Relaxed structures: Mo3Fe3Al2C2

Hydrostatic pressure was applied to Mo3Fe3Al2C2. The atoms and the lattice relaxed at each pressure.

Mo3Fe3Al2C2 (P-4m2), at 2 GPa, spin-polarized, relaxed in PBE:
{"group": "P-4m2", "cell": {"a": 3.989, "c": 7.891}, "sites": [["Al", "1a", 0, 0, 0], ["Al", "1d", 0, 0, 0.5], ["C", "2f", 0.5, 0.5, 0.2617], ["Fe", "1c", 0.5, 0.5, 0.5], ["Fe", "2g", 0, 0.5, 0.7305], ["Mo", "1b", 0.5, 0.5, 0], ["Mo", "2g", 0, 0.5, 0.2577]]}

Mo3Fe3Al2C2 (P-4m2), at 4 GPa, spin-polarized, relaxed in PBE:
{"group": "P-4m2", "cell": {"a": 3.977, "c": 7.868}, "sites": [["Al", "1a", 0, 0, 0], ["Al", "1d", 0, 0, 0.5], ["C", "2f", 0.5, 0.5, 0.2618], ["Fe", "1c", 0.5, 0.5, 0.5], ["Fe", "2g", 0, 0.5, 0.7305], ["Mo", "1b", 0.5, 0.5, 0], ["Mo", "2g", 0, 0.5, 0.2578]]}

Mo3Fe3Al2C2 (P-4m2), at 8 GPa, spin-polarized, relaxed in PBE:
{"group": "P-4m2", "cell": {"a": 3.954, "c": 7.824}, "sites": [["Al", "1a", 0, 0, 0], ["Al", "1d", 0, 0, 0.5], ["C", "2f", 0.5, 0.5, 0.2619], ["Fe", "1c", 0.5, 0.5, 0.5], ["Fe", "2g", 0, 0.5, 0.7307], ["Mo", "1b", 0.5, 0.5, 0], ["Mo", "2g", 0, 0.5, 0.2581]]}
